Relaxed structures: MgSnN2

One point defect at a time was put into MgSnN2: N vacancy (next to 3 Mg and 1 Sn); N vacancy (next to 1 Mg and 3 Sn); Mg-on-Sn antisite. The perfect cell has 28 atoms. Its lattice was held, and the atoms relaxed.

MgSnN2 (R3m), relaxed in MS2 (VASP):
{"group": "R3m", "cell": {"a": 3.401, "c": 16.798}, "sites": [["Mg", "3a", 0, 0, 0.0045], ["N", "3a", 0, 0, 0.3745], ["N", "3a", 0, 0, 0.8774], ["Sn", "3a", 0, 0, 0.4936]]}

A neutral N vacancy (next to 3 Mg and 1 Sn) in MgSnN2 (R3m), 28-atom cell, relaxed in r2SCAN (VASP):
{"group": "R3", "cell": {"a": 9.013, "c": 16.783}, "sites": [["Mg", "3a", 0, 0, 0.1485], ["Mg", "9b", 0.0451, 0.2338, 0.8128], ["Mg", "9b", 0.1193, 0.7218, 0.1437], ["N", "3a", 0, 0, 0.0211], ["N", "9b", 0.0434, 0.2374, 0.1857], ["N", "9b", 0.0467, 0.2328, 0.6859], ["N", "9b", 0.1431, 0.7143, 0.5193], ["N", "9b", 0.1437, 0.7139, 0.0211], ["Sn", "3a", 0, 0, 0.6236], ["Sn", "9b", 0.0476, 0.2402, 0.3057], ["Sn", "9b", 0.144, 0.7166, 0.6388]]}

A neutral N vacancy (next to 3 Mg and 1 Sn) in MgSnN2 (R3m), 28-atom cell, relaxed in PBEsol (VASP):
{"group": "R3", "cell": {"a": 9.008, "c": 16.813}, "sites": [["Mg", "3a", 0, 0, 0.7087], ["Mg", "9b", 0.0547, 0.7876, 0.3799], ["Mg", "9b", 0.1449, 0.4326, 0.7109], ["N", "3a", 0, 0, 0.8359], ["N", "9b", 0.0472, 0.8105, 0.5028], ["N", "9b", 0.0482, 0.8099, 0.0044], ["N", "9b", 0.1392, 0.429, 0.3381], ["N", "9b", 0.1474, 0.434, 0.8378], ["Sn", "3a", 0, 0, 0.2337], ["Sn", "9b", 0.0499, 0.8106, 0.8852], ["Sn", "9b", 0.1407, 0.4264, 0.2184]]}

A neutral N vacancy (next to 3 Mg and 1 Sn) in MgSnN2 (R3m), 28-atom cell, relaxed in MS2 (VASP):
{"group": "R3", "cell": {"a": 8.998, "c": 16.798}, "sites": [["Mg", "3a", 0, 0, 0.7087], ["Mg", "9b", 0.0544, 0.7885, 0.3796], ["Mg", "9b", 0.145, 0.4325, 0.7108], ["N", "3a", 0, 0, 0.8356], ["N", "9b", 0.0473, 0.8107, 0.5024], ["N", "9b", 0.0481, 0.8099, 0.005], ["N", "9b", 0.1393, 0.4291, 0.3388], ["N", "9b", 0.1477, 0.4344, 0.8375], ["Sn", "3a", 0, 0, 0.2328], ["Sn", "9b", 0.0496, 0.8103, 0.8853], ["Sn", "9b", 0.1408, 0.4264, 0.2186]]}

A neutral N vacancy (next to 1 Mg and 3 Sn) in MgSnN2 (R3m), 28-atom cell, relaxed in r2SCAN (VASP):
{"group": "R3", "cell": {"a": 9.013, "c": 16.783}, "sites": [["Mg", "3a", 0, 0, 0.583], ["Mg", "9b", 0.0477, 0.2377, 0.2416], ["Mg", "9b", 0.143, 0.714, 0.5752], ["N", "3a", 0, 0, 0.9454], ["N", "9b", 0.0468, 0.2371, 0.1142], ["N", "9b", 0.0478, 0.2384, 0.6122], ["N", "9b", 0.1423, 0.7128, 0.4477], ["N", "9b", 0.1432, 0.7144, 0.9472], ["Sn", "3a", 0, 0, 0.0642], ["Sn", "9b", 0.0468, 0.2386, 0.7319], ["Sn", "9b", 0.1482, 0.7131, 0.0664]]}

A neutral N vacancy (next to 1 Mg and 3 Sn) in MgSnN2 (R3m), 28-atom cell, relaxed in PBEsol (VASP):
{"group": "R3", "cell": {"a": 9.008, "c": 16.813}, "sites": [["Mg", "3a", 0, 0, 0.8462], ["Mg", "9b", 0.047, 0.8094, 0.52], ["Mg", "9b", 0.1432, 0.429, 0.8536], ["N", "3a", 0, 0, 0.4831], ["N", "9b", 0.0461, 0.8089, 0.6474], ["N", "9b", 0.0476, 0.8101, 0.1478], ["N", "9b", 0.1426, 0.428, 0.4832], ["N", "9b", 0.1429, 0.4295, 0.9809], ["Sn", "3a", 0, 0, 0.3646], ["Sn", "9b", 0.0465, 0.8148, 0.0289], ["Sn", "9b", 0.1417, 0.4282, 0.3637]]}

A neutral N vacancy (next to 1 Mg and 3 Sn) in MgSnN2 (R3m), 28-atom cell, relaxed in MS2 (VASP):
{"group": "R3", "cell": {"a": 8.998, "c": 16.798}, "sites": [["Mg", "3a", 0, 0, 0.8457], ["Mg", "9b", 0.0473, 0.8096, 0.5198], ["Mg", "9b", 0.1435, 0.429, 0.8534], ["N", "3a", 0, 0, 0.4837], ["N", "9b", 0.0462, 0.8086, 0.6469], ["N", "9b", 0.0478, 0.81, 0.1484], ["N", "9b", 0.1425, 0.4281, 0.4836], ["N", "9b", 0.1431, 0.4291, 0.9805], ["Sn", "3a", 0, 0, 0.3646], ["Sn", "9b", 0.0464, 0.8152, 0.029], ["Sn", "9b", 0.1415, 0.4282, 0.3636]]}

A neutral Mg-on-Sn antisite in MgSnN2 (R3m), 28-atom cell, spin-polarized, relaxed in r2SCAN (VASP):
{"group": "R3", "cell": {"a": 9.013, "c": 16.783}, "sites": [["Mg", "3a", 0, 0, 0.1456], ["Mg", "3a", 0, 0, 0.6477], ["Mg", "9b", 0.0496, 0.24, 0.8113], ["Mg", "9b", 0.1385, 0.7151, 0.1439], ["N", "3a", 0, 0, 0.0179], ["N", "3a", 0, 0, 0.5233], ["N", "9b", 0.0485, 0.242, 0.6867], ["N", "9b", 0.0491, 0.2393, 0.1849], ["N", "9b", 0.142, 0.7131, 0.0181], ["N", "9b", 0.1445, 0.7176, 0.5177], ["Sn", "9b", 0.0483, 0.243, 0.3048], ["Sn", "9b", 0.1443, 0.7199, 0.6378]]}

A neutral Mg-on-Sn antisite in MgSnN2 (R3m), 28-atom cell, spin-polarized, relaxed in PBEsol (VASP):
{"group": "R3", "cell": {"a": 9.008, "c": 16.813}, "sites": [["Mg", "3a", 0, 0, 0.2122], ["Mg", "3a", 0, 0, 0.7119], ["Mg", "9b", 0.0475, 0.8089, 0.379], ["Mg", "9b", 0.1431, 0.4267, 0.7128], ["N", "3a", 0, 0, 0.335], ["N", "3a", 0, 0, 0.8391], ["N", "9b", 0.0461, 0.8082, 0.5054], ["N", "9b", 0.0505, 0.8113, 0.0059], ["N", "9b", 0.1396, 0.4245, 0.8372], ["N", "9b", 0.1434, 0.4279, 0.3387], ["Sn", "9b", 0.0531, 0.8108, 0.886], ["Sn", "9b", 0.1386, 0.4241, 0.2188]]}

A neutral Mg-on-Sn antisite in MgSnN2 (R3m), 28-atom cell, spin-polarized, relaxed in MS2 (VASP):
{"group": "R3", "cell": {"a": 8.998, "c": 16.798}, "sites": [["Mg", "3a", 0, 0, 0.2091], ["Mg", "3a", 0, 0, 0.7114], ["Mg", "9b", 0.0485, 0.8046, 0.38], ["Mg", "9b", 0.1429, 0.4263, 0.7123], ["N", "3a", 0, 0, 0.3331], ["N", "3a", 0, 0, 0.8387], ["N", "9b", 0.0464, 0.8088, 0.5053], ["N", "9b", 0.0513, 0.8115, 0.0066], ["N", "9b", 0.1404, 0.4253, 0.8367], ["N", "9b", 0.1431, 0.4272, 0.3395], ["Sn", "9b", 0.0532, 0.811, 0.8863], ["Sn", "9b", 0.1384, 0.4236, 0.2193]]}
